Relaxed structures: ScHfZr6

In ScHfZr6, every Hf atom was replaced by Ti, Nb, Lu or Ta. Each began in the structure of ScHfZr6, and the atoms and the lattice relaxed within its symmetry.

ScHfZr6 (P-6m2), relaxed in PBEsol (VASP):
{"group": "P-6m2", "cell": {"a": 6.383, "c": 5.073}, "sites": [["Hf", "1d", "1/3", "2/3", 0.5], ["Sc", "1a", 0, 0, 0], ["Zr", "3j", 0.0025, 0.5012, 0], ["Zr", "3k", 0.3354, 0.1677, 0.5]]}

ScHfZr6 (P-6m2), relaxed in BEEF-vdW (VASP):
{"group": "P-6m2", "cell": {"a": 6.476, "c": 5.139}, "sites": [["Hf", "1d", "1/3", "2/3", 0.5], ["Sc", "1a", 0, 0, 0], ["Zr", "3j", 0.0026, 0.5013, 0], ["Zr", "3k", 0.335, 0.1675, 0.5]]}

ScTiZr6 (P-6m2), relaxed in PBEsol (VASP):
{"group": "P-6m2", "cell": {"a": 6.323, "c": 5.024}, "sites": [["Sc", "1a", 0, 0, 0], ["Ti", "1d", "1/3", "2/3", 0.5], ["Zr", "3j", 0.0079, 0.5039, 0], ["Zr", "3k", 0.3334, 0.1667, 0.5]]}

ScTiZr6 (P-6m2), relaxed in BEEF-vdW (VASP):
{"group": "P-6m2", "cell": {"a": 6.416, "c": 5.086}, "sites": [["Sc", "1a", 0, 0, 0], ["Ti", "1d", "1/3", "2/3", 0.5], ["Zr", "3j", 0.0077, 0.5038, 0], ["Zr", "3k", 0.3331, 0.1666, 0.5]]}

ScNbZr6 (P-6m2), relaxed in PBEsol (VASP):
{"group": "P-6m2", "cell": {"a": 6.301, "c": 5.078}, "sites": [["Nb", "1d", "1/3", "2/3", 0.5], ["Sc", "1a", 0, 0, 0], ["Zr", "3j", 0.0077, 0.5039, 0], ["Zr", "3k", 0.3338, 0.1669, 0.5]]}

ScNbZr6 (P-6m2), relaxed in BEEF-vdW (VASP):
{"group": "P-6m2", "cell": {"a": 6.396, "c": 5.139}, "sites": [["Nb", "1d", "1/3", "2/3", 0.5], ["Sc", "1a", 0, 0, 0], ["Zr", "3j", 0.0073, 0.5037, 0], ["Zr", "3k", 0.3337, 0.1668, 0.5]]}

ScLuZr6 (P-6m2), relaxed in PBEsol (VASP):
{"group": "P-6m2", "cell": {"a": 6.449, "c": 5.101}, "sites": [["Lu", "1d", "1/3", "2/3", 0.5], ["Sc", "1a", 0, 0, 0], ["Zr", "3j", 0.5024, 0.0048, 0], ["Zr", "3k", 0.3334, 0.1667, 0.5]]}

ScLuZr6 (P-6m2), relaxed in BEEF-vdW (VASP):
{"group": "P-6m2", "cell": {"a": 6.549, "c": 5.17}, "sites": [["Lu", "1d", "1/3", "2/3", 0.5], ["Sc", "1a", 0, 0, 0], ["Zr", "3j", 0.5025, 0.005, 0], ["Zr", "3k", 0.3328, 0.1664, 0.5]]}

ScTaZr6 (P-6m2), relaxed in PBEsol (VASP):
{"group": "P-6m2", "cell": {"a": 6.306, "c": 5.066}, "sites": [["Sc", "1a", 0, 0, 0], ["Ta", "1d", "1/3", "2/3", 0.5], ["Zr", "3j", 0.0086, 0.5043, 0], ["Zr", "3k", 0.3344, 0.1672, 0.5]]}

ScTaZr6 (P-6m2), relaxed in BEEF-vdW (VASP):
{"group": "P-6m2", "cell": {"a": 6.399, "c": 5.125}, "sites": [["Sc", "1a", 0, 0, 0], ["Ta", "1d", "1/3", "2/3", 0.5], ["Zr", "3j", 0.0084, 0.5042, 0], ["Zr", "3k", 0.3343, 0.1671, 0.5]]}
